Relaxed structures: SrYAgSe3

One point defect at a time was put into SrYAgSe3: Se vacancy (next to 2 Sr and 3 Y); Se interstitial; Ar interstitial. The perfect cell has 36 atoms. Its lattice was held, and the atoms relaxed.

SrYAgSe3 (C2/m), relaxed in HSE06:
{"group": "C2/m", "cell": {"a": 18.116, "b": 4.127, "c": 8.661, "beta": 103.35}, "sites": [["Ag", "4i", 0.0267, 0, 0.712], ["Se", "2a", 0, 0, 0], ["Se", "2d", 0, 0.5, 0.5], ["Se", "4i", 0.1724, 0, 0.3601], ["Se", "4i", 0.1818, 0, 0.8225], ["Sr", "4i", 0.1317, 0.5, 0.0708], ["Y", "4i", 0.165, 0.5, 0.5865]]}

A neutral Se vacancy (next to 2 Sr and 3 Y) in SrYAgSe3 (C2/m), 36-atom cell, relaxed in HSE06:
35
Lattice="-1.9758 -4.1271 8.4329 -9.0579 -6.1906 0.0253 9.0579 -6.1906 -0.0253" pbc="T T T"
Se -0.027 -12.378 0.137
Sr 2.221 -10.263 0.522
Sr 2.207 -2.114 0.488
Sr 2.228 -6.197 0.588
Se -3.729 -8.221 1.522
Se 5.362 -6.199 1.483
Se -3.733 -4.165 1.524
Ag -1.081 -4.184 2.412
Ag -1.087 -8.148 2.452
Ag 1.002 -12.385 2.779
Se 2.358 -8.275 3.018
Se 2.352 -4.12 3.004
Y -3.851 -10.344 3.471
Y 5.212 -8.238 3.457
Y -3.773 -6.194 3.522
Se -0.998 -10.395 4.062
Se 8.043 -8.237 4.11
Se -1.076 -6.154 4.294
Y 1.78 -6.194 4.9
Y 1.735 -10.3 4.957
Y -7.326 -8.296 4.978
Se -4.447 -12.391 5.407
Se 4.582 -10.352 5.362
Se -4.488 -8.225 5.361
Ag -1.025 -12.36 5.942
Ag -1.03 -8.496 5.917
Ag -1.09 -3.822 6.113
Se 1.602 -12.387 6.902
Se -7.444 -10.341 6.931
Se 1.594 -8.249 6.898
Sr -4.295 -10.317 7.824
Sr -4.266 -14.468 7.904
Sr -4.277 -6.172 7.886
Se -2.039 -12.367 8.421
Se -2.04 -8.266 8.383

A neutral Se vacancy (next to 2 Sr and 3 Y) in SrYAgSe3 (C2/m), 36-atom cell, relaxed in PBEsol (doubtful: it relaxed to a cell whose proportions differ from the given one's by over 8%):
35
Lattice="-1.8988 -4.0777 8.2354 -8.9715 -6.1166 -0.0378 8.9715 -6.1166 0.0378" pbc="T T T"
Se -0.058 -12.235 0.151
Sr 2.155 -2.075 0.54
Sr 2.161 -10.157 0.566
Sr 2.19 -6.124 0.603
Se -3.691 -8.122 1.41
Se 5.333 -6.125 1.449
Se -3.715 -4.116 1.402
Ag -1.183 -4.108 2.303
Ag -1.175 -8.062 2.413
Ag 0.972 -12.241 2.773
Se 2.347 -8.174 2.963
Se 2.344 -4.072 2.951
Y -3.793 -10.216 3.35
Y 5.181 -8.144 3.396
Y -3.702 -6.116 3.399
Se -0.957 -10.297 3.949
Se -0.977 -2.039 4.034
Se -1.034 -6.039 4.177
Y -7.229 -8.194 4.837
Y 1.789 -6.12 4.831
Y 1.749 -10.187 4.873
Se -4.405 -8.127 5.224
Se -4.365 -12.243 5.266
Se 4.577 -10.225 5.284
Ag -0.864 -8.354 5.724
Ag -0.842 -12.234 5.813
Ag -0.926 -3.784 6
Se 1.652 -12.241 6.82
Se -7.316 -10.217 6.789
Se 1.622 -8.153 6.805
Sr -4.171 -10.193 7.606
Sr -4.155 -14.292 7.668
Sr -4.164 -6.107 7.659
Se -1.963 -12.22 8.228
Se -1.948 -8.169 8.159

A neutral Se vacancy (next to 2 Sr and 3 Y) in SrYAgSe3 (C2/m), 36-atom cell, relaxed in r2SCAN:
35
Lattice="-1.9669 -4.1289 8.418 -9.0606 -6.1933 0.015 9.0606 -6.1933 -0.015" pbc="T T T"
Se -0.031 -12.385 0.154
Sr 2.222 -10.27 0.53
Sr 2.209 -2.112 0.495
Sr 2.226 -6.2 0.585
Se -3.724 -8.225 1.504
Se 5.371 -6.204 1.48
Se -3.728 -4.169 1.506
Ag -1.08 -4.236 2.417
Ag -1.08 -8.099 2.45
Ag 1.071 -12.389 2.792
Se 2.356 -8.277 3.011
Se 2.35 -4.124 2.997
Y -3.845 -10.349 3.454
Y 5.219 -8.244 3.451
Y -3.757 -6.198 3.509
Se -0.987 -10.403 4.02
Se -1.009 -2.048 4.105
Se -1.076 -6.16 4.325
Y 1.74 -10.308 4.95
Y 1.787 -6.197 4.9
Y -7.326 -8.298 4.961
Se -4.481 -8.229 5.348
Se -4.433 -12.397 5.396
Se 4.595 -10.358 5.361
Ag -1.024 -12.359 5.915
Ag -1.038 -8.567 5.916
Ag -1.119 -3.742 6.125
Se 1.602 -12.392 6.897
Se -7.452 -10.344 6.917
Se 1.596 -8.257 6.895
Sr -4.293 -10.321 7.805
Sr -4.26 -14.475 7.884
Sr -4.272 -6.177 7.867
Se -2.03 -12.373 8.402
Se -2.034 -8.268 8.37

A neutral Se interstitial in SrYAgSe3 (C2/m), 36-atom cell, relaxed in HSE06:
37
Lattice="-1.9758 -4.1271 8.4329 -9.0579 -6.1906 0.0253 9.0579 -6.1906 -0.0253" pbc="T T T"
Se 0.026 -12.356 0.012
Se 0.005 -4.071 0.048
Se -0.016 -8.168 0.085
Sr 2.299 -2.025 0.623
Sr 2.279 -10.257 0.683
Sr 2.276 -6.125 0.673
Se 5.424 -6.142 1.526
Se -3.719 -4.05 1.538
Se -3.644 -8.246 1.556
Ag -1 -11.94 2.343
Ag -1.186 -3.804 2.349
Ag -1.005 -8.93 2.39
Se 2.414 -8.21 3.093
Se -0.714 -6.301 3.12
Se -6.562 -6.131 3.096
Se 2.389 -4.065 3.088
Y -3.872 -10.283 3.546
Y 5.236 -8.188 3.517
Y -3.69 -6.143 3.553
Se -0.895 -14.237 4.014
Se -1.07 -10.414 4.515
Y 1.856 -10.272 4.987
Y -7.152 -8.177 5.009
Y 1.724 -6.126 4.977
Se 4.678 -10.25 5.411
Se -4.355 -8.205 5.442
Se -1.252 -5.969 5.41
Se -4.461 -12.329 5.459
Ag -0.961 -3.34 6.139
Ag -0.966 -12.711 6.186
Ag -0.78 -8.467 6.181
Se 1.668 -12.318 6.978
Se -7.38 -10.215 6.999
Se 1.753 -8.22 6.992
Sr -4.244 -14.393 7.847
Sr -4.265 -10.245 7.906
Sr -4.242 -6.145 7.856

A neutral Se interstitial in SrYAgSe3 (C2/m), 36-atom cell, relaxed in PBEsol:
37
Lattice="-1.8988 -4.0777 8.2354 -8.9715 -6.1166 -0.0378 8.9715 -6.1166 0.0378" pbc="T T T"
Se -8.943 -6.11 -0.037
Se 0.005 -4.023 0.047
Se -0.018 -8.052 0.094
Sr 2.272 -2.006 0.647
Sr 2.219 -10.136 0.698
Sr 2.246 -6.044 0.684
Se -3.708 -4.005 1.421
Se -3.585 -8.144 1.452
Se 5.382 -6.074 1.474
Ag -1.057 -11.74 2.282
Ag -1.269 -3.819 2.295
Ag -1.03 -8.867 2.356
Se 2.416 -8.11 3.034
Se -0.674 -6.271 3.002
Se -6.475 -6.056 2.976
Se 2.372 -4.017 3.032
Y -3.817 -10.165 3.419
Y -3.607 -6.063 3.436
Y 5.234 -8.094 3.464
Se -0.817 -14.053 3.83
Se -1.071 -10.304 4.5
Y 1.849 -10.146 4.903
Y -7.043 -8.074 4.873
Y 1.718 -6.06 4.894
Se -4.385 -12.184 5.316
Se 4.667 -10.129 5.333
Se -4.26 -8.106 5.298
Se -1.214 -5.852 5.328
Ag -9.828 -9.373 5.936
Ag -0.832 -12.617 6.048
Ag -0.619 -8.304 6.034
Se -7.275 -10.095 6.84
Se 1.701 -12.166 6.894
Se 1.82 -8.118 6.909
Sr -4.107 -14.22 7.632
Sr -4.134 -6.079 7.646
Sr -4.16 -10.117 7.682

A neutral Se interstitial in SrYAgSe3 (C2/m), 36-atom cell, relaxed in r2SCAN:
37
Lattice="-1.9669 -4.1289 8.418 -9.0606 -6.1933 0.015 9.0606 -6.1933 -0.015" pbc="T T T"
Se -9.031 -6.175 0.022
Se 0.005 -4.073 0.049
Se -0.019 -8.164 0.089
Sr 2.309 -2.026 0.629
Sr 2.284 -10.265 0.677
Sr 2.278 -6.123 0.673
Se -3.634 -8.249 1.544
Se 5.443 -6.146 1.523
Se -3.716 -4.054 1.52
Ag -0.969 -11.887 2.335
Ag -1.193 -3.831 2.35
Ag -0.937 -8.989 2.394
Se 2.418 -8.217 3.086
Se -0.722 -6.34 3.103
Se -6.57 -6.132 3.083
Se 2.391 -4.067 3.084
Y -3.866 -10.286 3.529
Y 5.248 -8.194 3.512
Y -3.683 -6.146 3.542
Se -0.877 -14.234 3.964
Se -1.079 -10.428 4.549
Y 1.857 -10.274 4.987
Y -7.152 -8.182 5.001
Y 1.726 -6.129 4.973
Se -4.448 -12.336 5.447
Se 4.686 -10.251 5.414
Se -4.348 -8.208 5.431
Se -1.234 -5.937 5.412
Ag -1.018 -3.287 6.119
Ag -0.988 -12.777 6.179
Ag -0.765 -8.446 6.166
Se 1.66 -12.322 6.977
Se -7.384 -10.219 6.986
Se 1.759 -8.221 6.994
Sr -4.241 -14.396 7.838
Sr -4.235 -6.151 7.841
Sr -4.266 -10.248 7.886

A neutral Ar interstitial in SrYAgSe3 (C2/m), 36-atom cell, relaxed in HSE06:
37
Lattice="-1.9758 -4.1271 8.4329 -9.0579 -6.1906 0.0253 9.0579 -6.1906 -0.0253" pbc="T T T"
Se 0.05 -8.072 0.272
Sr 2.319 -2.024 0.538
Sr 2.355 -10.232 0.586
Sr 2.582 -6.113 0.582
Se -3.626 -8.202 1.493
Se 5.613 -6.119 1.543
Se -3.549 -4.075 1.538
Ag -0.313 -5.49 1.993
Ar -0.552 -2.287 2.117
Ag -0.742 -11.473 2.214
Ag -1.136 -8.312 2.596
Se 2.36 -4.04 3.031
Se 2.504 -8.175 3.051
Se -6.72 -6.15 3.061
Y -3.841 -10.235 3.489
Y 5.353 -8.201 3.527
Y -3.876 -6.129 3.46
Se -1.053 -10.273 4.414
Se -1.068 -6.084 4.358
Y 1.885 -10.236 4.93
Y 1.869 -6.115 4.939
Se -1.225 -14.158 5.033
Y -7.352 -8.16 5.04
Se -4.39 -12.267 5.389
Se 4.685 -10.292 5.373
Se -4.453 -8.176 5.381
Ag -0.601 -8.147 5.939
Ag -0.722 -4.086 5.998
Ag -0.775 -12.02 6.386
Se 1.857 -8.17 6.942
Se 1.829 -12.275 6.982
Se -7.292 -10.273 6.993
Sr -3.988 -14.329 7.69
Sr -4.246 -10.258 7.772
Sr -4.144 -6.154 7.818
Se -1.861 -8.363 8.191
Se -10.94 -10.238 8.4

A neutral Ar interstitial in SrYAgSe3 (C2/m), 36-atom cell, relaxed in PBEsol (doubtful: a reported test of magnetic order or of stability may not show what is said of it):
37
Lattice="-1.8988 -4.0777 8.2354 -8.9715 -6.1166 -0.0378 8.9715 -6.1166 0.0378" pbc="T T T"
Se 0.074 -7.927 0.271
Sr 2.29 -2.004 0.543
Sr 2.323 -10.11 0.597
Sr 2.582 -6.015 0.587
Se -3.566 -8.102 1.348
Se -3.498 -4.025 1.415
Se 5.612 -6.038 1.483
Ag -0.3 -5.596 1.931
Ag -0.76 -11.232 2.182
Ar -0.566 -2.285 2.169
Ag -1.183 -8.283 2.523
Se -6.662 -6.081 2.925
Se 2.487 -8.072 2.969
Se 2.334 -3.981 2.957
Y -3.8 -10.106 3.34
Y -3.826 -6.057 3.314
Y 5.306 -8.101 3.443
Se -1.08 -6.007 4.309
Se -1.094 -10.13 4.405
Y 1.867 -10.107 4.83
Y 1.851 -6.032 4.841
Y -7.276 -8.061 4.882
Se -1.316 -14.01 5.058
Se -4.333 -12.111 5.214
Se -4.395 -8.072 5.221
Se 4.66 -10.173 5.271
Ag -0.461 -8.026 5.831
Ag -0.578 -4.046 5.886
Ag -0.578 -11.9 6.232
Se -7.151 -10.14 6.83
Se 1.93 -8.064 6.833
Se 1.908 -12.135 6.874
Sr -3.823 -14.149 7.443
Sr -4.122 -10.12 7.531
Sr -4.003 -6.078 7.595
Se -1.782 -8.244 8.024
Se -10.77 -10.135 8.184

A neutral Ar interstitial in SrYAgSe3 (C2/m), 36-atom cell, relaxed in r2SCAN:
37
Lattice="-1.9669 -4.1289 8.418 -9.0606 -6.1933 0.015 9.0606 -6.1933 -0.015" pbc="T T T"
Se 0.056 -8.086 0.236
Sr 2.311 -2.026 0.547
Sr 2.356 -10.237 0.588
Sr 2.565 -6.12 0.599
Se -3.626 -8.205 1.476
Se 5.625 -6.122 1.541
Se -3.528 -4.079 1.531
Ag -0.352 -5.497 1.993
Ar -0.544 -2.262 2.11
Ag -0.692 -11.419 2.197
Ag -1.119 -8.324 2.551
Se 2.501 -8.184 3.049
Se -6.729 -6.153 3.048
Se 2.353 -4.043 3.028
Y -3.841 -10.24 3.473
Y 5.363 -8.203 3.527
Y -3.874 -6.134 3.45
Se -1.06 -10.259 4.407
Se -1.072 -6.107 4.361
Y 1.886 -10.243 4.935
Y 1.869 -6.12 4.942
Se -1.226 -14.174 5.036
Y -7.352 -8.168 5.029
Se -4.387 -12.273 5.379
Se 4.692 -10.298 5.374
Se -4.444 -8.182 5.372
Ag -0.575 -8.153 5.946
Ag -0.697 -4.105 5.972
Ag -0.741 -12.01 6.346
Se 1.836 -12.286 6.989
Se -7.291 -10.279 6.988
Se 1.863 -8.177 6.954
Sr -4.003 -14.34 7.688
Sr -4.239 -10.267 7.755
Sr -4.133 -6.157 7.807
Se -1.856 -8.372 8.183
Se -10.934 -10.234 8.362
